Hexagonal MnAl2Ga from first principles

MnAl2Ga was modelled from MnAl2Si (P63/mmc) by replacing Si by Ge, then replacing Ge by Ga.

How was it computed?
PBEsol: plane-wave DFT (VASP), gave the structure
PET-OMat-S: machine-learned potential, relaxed for itself
r2SCAN: meta-GGA DFT (GPAW), relaxed for itself

Computing times, on virtual CPUs of a shared Intel Xeon server
Method | k-points | One run
PBEsol (VASP) | 11×11×5 | not given
r2SCAN (GPAW) | 11×11×5 | 2.1 min on 8 CPUs
PET-OMat-S | n/a | under 1 s on 1 CPU
PBEsol+DMFT (w2dynamics) | 10×10×4 | not given
One run is the wall time to compute the 8-atom cell from scratch, at fixed geometry with those k-points, plus any analysis of its bands, orbitals and charges, which differs between methods. DMFT's k-points and times are for primitive cells, which can have fewer atoms, and one run covers its bands and all the iterations of its loop.

The formation energy's elemental references include antiferromagnetic fcc Mn. The density of states is a broadened average over interpolated bands, and can be 20% or more from the value at the Fermi level itself. Bulk MnAl2Ga (MnAl2Ga) was computed with parallel spins. At its relaxed geometry under PBEsol, one antiparallel start ends within 15 meV per magnetic atom, so the true order is left open.

Where are the atoms?
data_MnAl2Ga
_symmetry_space_group_name_H-M 'P63/mmc'
_symmetry_Int_Tables_number 194
_cell_length_a 4.121
_cell_length_b 4.121
_cell_length_c 7.868
_cell_angle_alpha 90
_cell_angle_beta 90
_cell_angle_gamma 120
loop_
_atom_site_label
_atom_site_fract_x
_atom_site_fract_y
_atom_site_fract_z
Al1 0.6667 0.3333 0.0763
Ga1 0 0 0.25
Mn1 0.3333 0.6667 0.25

What does the calculation predict?
Property | Method and value
Formation energy (eV/atom) | PBEsol gives −0.150, PET-OMat-S gives −0.136
Spin moment per atom (μB) | PBEsol gives 0.28, r2SCAN gives 0.46
Volume per atom (Å³) | PBEsol gives 14.46, PET-OMat-S gives 15.10
Bulk modulus (GPa) | PET-OMat-S gives 102
Density of states within 0.4 eV of E_F (states/eV per atom) | PBEsol gives 0.77, r2SCAN gives 0.50

It has no band gap in PBEsol, and the states at the Fermi level are mainly Mn d. Dynamical mean-field theory (PBEsol+DMFT in w2dynamics; U = 6 eV and J = 0.76 eV on Mn d) describes the paramagnet at 600 K. Such results depend on U and J. The paramagnet is a metal whose quasiparticles are damped, so its mass enhancement is rough. It has a mass enhancement of 2.0 and unscreened d moments of up to 1.1 μB.

What is known of its stability?
At 0 K, PET-OMat-S finds no imaginary vibration in a supercell of 32 atoms.